Relaxed structures: AlAs

In AlAs, every As atom was replaced by N, P or Sb. Each began in the structure of AlAs, and the atoms and the lattice relaxed within its symmetry.

AlP (F-43m), held on the lattice of AlAs, relaxed in PBE (VASP):
{"group": "F-43m", "cell": {"a": 5.733}, "sites": [["Al", "4a", 0, 0, 0], ["P", "4d", 0.25, 0.25, 0.75]]}
